Relaxed structures: Cr2NbWN4

Biaxial strain was applied to Cr2NbWN4 in the (0001) plane. Positive strain is tensile. The atoms and the rest of the lattice relaxed, so that the only stress is the imposed one.

Cr2NbWN4 (P3m1), -0.8% biaxial strain in the (0001) plane, relaxed in r2SCAN (VASP):
{"group": "P3m1", "cell": {"a": 3.132, "c": 10.472}, "sites": [["Cr", "1c", "2/3", "1/3", 0.4685], ["Cr", "1c", "2/3", "1/3", 0.9556], ["N", "1a", 0, 0, 0.4714], ["N", "1a", 0, 0, 0.9797], ["N", "1c", "2/3", "1/3", 0.2644], ["N", "1c", "2/3", "1/3", 0.771], ["Nb", "1a", 0, 0, 0.1764], ["W", "1a", 0, 0, 0.6629]]}

Cr2NbWN4 (P3m1), -0.8% biaxial strain in the (0001) plane, relaxed in PBEsol (VASP):
{"group": "P3m1", "cell": {"a": 3.104, "c": 10.398}, "sites": [["Cr", "1c", "2/3", "1/3", 0.4669], ["Cr", "1c", "2/3", "1/3", 0.9567], ["N", "1a", 0, 0, 0.4707], ["N", "1a", 0, 0, 0.9781], ["N", "1c", "2/3", "1/3", 0.2668], ["N", "1c", "2/3", "1/3", 0.7717], ["Nb", "1a", 0, 0, 0.1757], ["W", "1a", 0, 0, 0.6632]]}

Cr2NbWN4 (P3m1), +0.8% biaxial strain in the (0001) plane, relaxed in r2SCAN (VASP):
{"group": "P3m1", "cell": {"a": 3.183, "c": 10.336}, "sites": [["Cr", "1c", "2/3", "1/3", 0.4689], ["Cr", "1c", "2/3", "1/3", 0.9581], ["N", "1a", 0, 0, 0.4705], ["N", "1a", 0, 0, 0.9792], ["N", "1c", "2/3", "1/3", 0.2618], ["N", "1c", "2/3", "1/3", 0.7705], ["Nb", "1a", 0, 0, 0.1776], ["W", "1a", 0, 0, 0.6634]]}

Cr2NbWN4 (P3m1), +0.8% biaxial strain in the (0001) plane, relaxed in PBEsol (VASP):
{"group": "P3m1", "cell": {"a": 3.154, "c": 10.262}, "sites": [["Cr", "1c", "2/3", "1/3", 0.4673], ["Cr", "1c", "2/3", "1/3", 0.9595], ["N", "1a", 0, 0, 0.4698], ["N", "1a", 0, 0, 0.9773], ["N", "1c", "2/3", "1/3", 0.2642], ["N", "1c", "2/3", "1/3", 0.771], ["Nb", "1a", 0, 0, 0.1769], ["W", "1a", 0, 0, 0.6639]]}

Cr2NbWN4 (P3m1), +1.6% biaxial strain in the (0001) plane, relaxed in r2SCAN (VASP):
{"group": "P3m1", "cell": {"a": 3.208, "c": 10.267}, "sites": [["Cr", "1c", "2/3", "1/3", 0.469], ["Cr", "1c", "2/3", "1/3", 0.9591], ["N", "1a", 0, 0, 0.47], ["N", "1a", 0, 0, 0.9793], ["N", "1c", "2/3", "1/3", 0.2606], ["N", "1c", "2/3", "1/3", 0.7702], ["Nb", "1a", 0, 0, 0.1782], ["W", "1a", 0, 0, 0.6637]]}

Cr2NbWN4 (P3m1), +1.6% biaxial strain in the (0001) plane, relaxed in PBEsol (VASP):
{"group": "P3m1", "cell": {"a": 3.179, "c": 10.194}, "sites": [["Cr", "1c", "2/3", "1/3", 0.4674], ["Cr", "1c", "2/3", "1/3", 0.9605], ["N", "1a", 0, 0, 0.4693], ["N", "1a", 0, 0, 0.9772], ["N", "1c", "2/3", "1/3", 0.2631], ["N", "1c", "2/3", "1/3", 0.7706], ["Nb", "1a", 0, 0, 0.1776], ["W", "1a", 0, 0, 0.6643]]}

Cr2NbWN4 (P3m1), +1.6% biaxial strain in the (0001) plane, other dimensions held, relaxed in r2SCAN (VASP):
{"group": "P3m1", "cell": {"a": 3.208, "c": 10.405}, "sites": [["Cr", "1c", "2/3", "1/3", 0.4699], ["Cr", "1c", "2/3", "1/3", 0.9573], ["N", "1a", 0, 0, 0.4718], ["N", "1a", 0, 0, 0.9799], ["N", "1c", "2/3", "1/3", 0.2601], ["N", "1c", "2/3", "1/3", 0.7701], ["Nb", "1a", 0, 0, 0.1773], ["W", "1a", 0, 0, 0.6636]]}

Cr2NbWN4 (P3m1), +1.6% biaxial strain in the (0001) plane, other dimensions held, relaxed in PBEsol (VASP):
{"group": "P3m1", "cell": {"a": 3.179, "c": 10.329}, "sites": [["Cr", "1c", "2/3", "1/3", 0.4681], ["Cr", "1c", "2/3", "1/3", 0.9592], ["N", "1a", 0, 0, 0.4711], ["N", "1a", 0, 0, 0.9777], ["N", "1c", "2/3", "1/3", 0.2627], ["N", "1c", "2/3", "1/3", 0.7706], ["Nb", "1a", 0, 0, 0.1765], ["W", "1a", 0, 0, 0.6641]]}
